Relaxed structures: AgSn4Se5

Films of AgSn4Se5 with (110) faces were cut to different thicknesses. Each has the bulk's composition, and bare surfaces. Indices refer to the conventional cell of the ordered crystal (I4/m). On the cubic axes of the simpler crystal in which Ag and Sn aren't told apart, (110) is of the type {210}. The in-plane lattice was held at the bulk's, and all atoms relaxed.

AgSn4Se5 (I4/m), relaxed in PBEsol:
{"group": "I4/m", "cell": {"a": 9.222, "c": 5.806}, "sites": [["Ag", "2a", 0, 0, 0], ["Se", "2b", 0, 0, 0.5], ["Se", "8h", 0.0959, 0.7054, 0], ["Sn", "8h", 0.0949, 0.7016, 0.5]]}

The (110) surface of AgSn4Se5 (I4/m), 6.5 Å film, relaxed in r2SCAN:
10
Lattice="7.2329 0.0187 0 -2.3787 5.3434 0 0 0 18.1286" pbc="T T F"
Sn 1.117 0.497 6.615
Se -0.084 3.164 6.792
Sn 2.246 4.201 7.749
Se 3.389 1.509 7.763
Se 0 0 9.064
Ag -1.189 2.672 9.064
Sn 2.608 1.161 10.379
Se 1.465 3.853 10.366
Se 4.938 2.198 11.337
Sn 3.737 4.865 11.514

The (110) surface of AgSn4Se5 (I4/m), 6.5 Å film, relaxed in PBEsol:
10
Lattice="7.1379 0 0 -2.3612 5.3041 0 0 0 18.1286" pbc="T T F"
Sn 1.12 0.498 6.621
Se -0.124 3.123 6.804
Se 3.406 1.516 7.74
Sn 2.211 4.162 7.798
Se 0 0 9.064
Ag -1.181 2.652 9.064
Sn 2.566 1.142 10.331
Se 1.371 3.788 10.389
Se 4.9 2.181 11.325
Sn 3.657 4.806 11.508

The (110) surface of AgSn4Se5 (I4/m), 13.0 Å film, relaxed in r2SCAN:
20
Lattice="7.2329 0.0187 0 -2.3787 5.3434 0 0 0 24.6496" pbc="T T F"
Sn 0.967 0.431 6.632
Se -0.21 3.108 6.682
Sn 2.089 4.131 7.569
Se 3.285 1.462 7.687
Ag 5.883 2.619 9.071
Se 4.821 5.347 9.161
Sn 2.318 1.032 10.261
Se 1.279 3.771 10.274
Se 4.846 2.157 11.584
Sn 3.631 4.818 11.678
Sn 0.034 3.216 12.972
Se 1.197 0.533 13.066
Sn 3.726 1.659 14.389
Se 2.386 4.263 14.376
Se -1.156 2.687 15.489
Ag 0.161 0.072 15.578
Se 2.759 1.228 16.963
Sn 1.576 3.903 17.08
Sn 5.076 2.26 18.017
Se 3.875 4.926 17.967

The (110) surface of AgSn4Se5 (I4/m), 13.0 Å film, relaxed in PBEsol:
20
Lattice="7.1379 0 0 -2.3612 5.3041 0 0 0 24.6496" pbc="T T F"
Sn 1.042 0.464 6.681
Se -0.193 3.092 6.755
Sn 2.125 4.124 7.667
Se 3.346 1.49 7.779
Ag 5.815 2.589 9.091
Se 4.721 5.279 9.149
Sn 2.294 1.021 10.316
Se 1.209 3.716 10.306
Se 4.78 2.128 11.548
Sn 3.568 4.766 11.684
Sn 0.028 3.19 12.965
Se 1.177 0.524 13.101
Sn 3.663 1.631 14.333
Se 2.387 4.24 14.344
Se -1.125 2.677 15.501
Ag 0.143 0.063 15.558
Se 2.611 1.162 16.87
Sn 1.471 3.832 16.983
Se 3.789 4.864 17.895
Sn 4.915 2.188 17.969

The (110) surface of AgSn4Se5 (I4/m), 19.6 Å film, relaxed in r2SCAN:
30
Lattice="7.2329 0.0187 0 -2.3787 5.3434 0 0 0 31.1706" pbc="T T F"
Sn 0.97 0.432 6.558
Se -0.21 3.108 6.679
Se 3.285 1.462 7.605
Sn 2.076 4.125 7.563
Ag 5.817 2.59 9.015
Se 4.811 5.343 9.092
Sn 2.274 1.012 10.195
Se 1.28 3.771 10.28
Se 4.863 2.165 11.579
Sn 3.578 4.794 11.645
Se 1.25 0.556 12.969
Sn -0.032 3.187 13.016
Sn 3.637 1.619 14.23
Se 2.477 4.304 14.311
Ag 0 0 15.585
Se -1.189 2.672 15.585
Se 2.377 1.058 16.86
Sn 1.218 3.743 16.94
Sn 4.886 2.175 18.155
Se 3.605 4.806 18.202
Sn 1.276 0.568 19.526
Se -0.009 3.197 19.592
Se 3.574 1.591 20.891
Sn 2.581 4.35 20.976
Se 0.044 0.019 22.078
Ag -0.963 2.772 22.155
Sn 2.778 1.237 23.607
Se 1.57 3.9 23.566
Se 5.064 2.255 24.491
Sn 3.884 4.93 24.612

The (110) surface of AgSn4Se5 (I4/m), 19.6 Å film, relaxed in PBEsol:
30
Lattice="7.1379 0 0 -2.3612 5.3041 0 0 0 31.1706" pbc="T T F"
Sn 1.029 0.458 6.656
Se -0.21 3.084 6.809
Se 3.328 1.482 7.735
Sn 2.105 4.115 7.695
Ag 5.764 2.566 9.101
Se 4.706 5.272 9.136
Sn 2.263 1.007 10.293
Se 1.216 3.719 10.347
Se 4.786 2.131 11.571
Sn 3.533 4.75 11.705
Se 1.2 0.534 13.03
Sn -0.015 3.171 13.037
Sn 3.599 1.602 14.24
Se 2.456 4.271 14.346
Ag 0 0 15.585
Se -1.181 2.652 15.585
Se 2.32 1.033 16.825
Sn 1.178 3.702 16.93
Sn 4.791 2.133 18.134
Se 3.577 4.77 18.141
Sn 1.243 0.554 19.466
Se -0.01 3.173 19.6
Se 3.561 1.585 20.823
Sn 2.514 4.297 20.877
Se 0.071 0.032 22.035
Ag -0.987 2.738 22.07
Se 1.448 3.822 23.436
Sn 2.672 1.19 23.475
Se 4.987 2.22 24.362
Sn 3.748 4.846 24.514
